Relaxed structures: BN

A uniaxial stress strained BN along [0001]. Positive strain is tensile. The atoms and the rest of the lattice relaxed, so that the only stress is the imposed one.

BN (P63mc), +0.5% uniaxial strain along [0001], relaxed in PBEsol (Quantum ESPRESSO):
{"group": "P6_3mc", "cell": {"a": 2.542, "c": 4.226}, "sites": [["B", "2b", "1/3", "2/3", 0.4997], ["N", "2b", "1/3", "2/3", 0.1253]]}

BN (P63mc), +1.5% uniaxial strain along [0001], relaxed in PBEsol (Quantum ESPRESSO):
{"group": "P6_3mc", "cell": {"a": 2.54, "c": 4.268}, "sites": [["B", "2b", "1/3", "2/3", 0.4998], ["N", "2b", "1/3", "2/3", 0.1252]]}

BN (P63mc), +1.5% uniaxial strain along [0001], other dimensions held, relaxed in PBEsol (Quantum ESPRESSO):
{"group": "P6_3mc", "cell": {"a": 2.542, "c": 4.268}, "sites": [["B", "2b", "1/3", "2/3", 0.4998], ["N", "2b", "1/3", "2/3", 0.1252]]}
